Crystal record: V2Ni21C6 (Fm-3m)

The starting structure is that of Ta2Ni21B6 (Fm-3m), with Ta replaced by V, and B replaced by C.

VASP relaxed the atoms and the lattice in PBE, with PBE PAW potentials (C, V_pv, Ni_pv), a 520 eV cutoff, Gaussian smearing of 0.1 eV and 5×5×5 k-points along the computed cell's own vectors. The spins are collinear and spin–orbit coupling is left out, so no moment has an orbital part. An atom's moment is the part within a sphere round it, so the atoms' moments needn't add up to the cell's.

Computing times, on virtual CPUs of a shared server
Method | k-points | Work | Runs | Total CPU time
PBE (VASP) | 5×5×5 | 1 cell of 29 atoms, relaxed | 2 | 97 min
A total includes any relaxation, mostly from another method's geometry, and further runs for band edges, spin states, other properties or references, whose cells and meshes can differ.

The PBE formation energy is against the pure elements, each relaxed by the same method, and has no fitted corrections. In a test on known compounds, such values lay typically 0.05 eV per atom from measured enthalpies, and over 0.18 in one case of ten.

The crystal is cubic, Fm-3m (No. 225), with a = 10.342 Å. These and the sites are of the conventional cell, and the computed one has 29 atoms.

Element | Site | Position | Spin moment in PBE (μB)
C | 24e | 0, 0, 0.2646 | 0.00
V | 8c | 1/4, 1/4, 1/4 | 0.00
Ni | 4a | 0, 0, 0 | 0.00
Ni | 32f | 0.1168, 0.1168, 0.3832 | 0.00
Ni | 48h | 0, 0.1699, 0.1699 | 0.00

Net spin moment of the 29-atom cell: PBE gives 0.00 μB
Formation energy: PBE gives 0.081 eV/atom
Volume: PBE gives 9.54 Å³ per atom

In PBE the state given has no atom with a moment of 0.1 μB or more, and no gap or one of under 0.1 eV. Its spins started with sizes of 2.5 μB on V and 1.5 μB on Ni. The crystal was relaxed from a start with parallel spins. No antiparallel start was tried, and one might keep its moments. The relaxation kept the symmetry of the atoms and their starting spins. Any distortions of under 0.02 Å were then averaged out.

As the formation energy is positive, the crystal is unstable against its elements in this method.